Computed properties of Ag2GaFeTe4 (I-4)

This crystal was modelled from Ag2GaAlTe4 (I-4; itself made from AgAlTe2 by substitution) by replacing Al by Fe.

LDA: plane-wave DFT (GPAW), gave the structure
PET-OMat-S: machine-learned potential, relaxed for itself

Computing times, on virtual CPUs of a shared server
Method | k-points | One run
LDA (GPAW) | 8×8×8 | 8.7 min on 8 CPUs
PET-OMat-S | n/a | under 1 s on 1 CPU
One run is the wall time to compute the 8-atom cell from scratch, at fixed geometry with those k-points, plus any analysis of its bands, orbitals and charges, which differs between methods.

The density of states is a broadened average over interpolated bands, and can be 20% or more from the value at the Fermi level itself. The spins were started parallel, and another order may lie lower.

The crystal is tetragonal (I-4). Its primitive cell in fractional coordinates:
a, b, c = 7.304, 7.304, 7.304 Å; α, β, γ = 130.7°, 130.7°, 72.3°
Fe 0.25 0.75 0.5
Ga 0.5 0.5 0
Ag 0 0 0
Ag 0.75 0.25 0.5
Te 0.1387 0.1088 0.5087
Te 0.8912 0.3998 0.0299
Te 0.37 0.8613 0.9701
Te 0.6002 0.63 0.4913

At 0 K, PET-OMat-S finds no imaginary vibration in a supercell of 64 atoms.

Property | Method and value
Formation energy (eV/atom) | LDA gives −0.023, PET-OMat-S gives −0.114
Spin moment per atom (μB) | LDA gives 0.41
Volume per atom (Å³) | LDA gives 27.38, PET-OMat-S gives 30.69
Bulk modulus (GPa) | PET-OMat-S gives 38
Density of states at E_F (states/eV per atom) | LDA gives 0.68

It has no band gap in LDA, and the states at the Fermi level are mainly Fe d and Te p.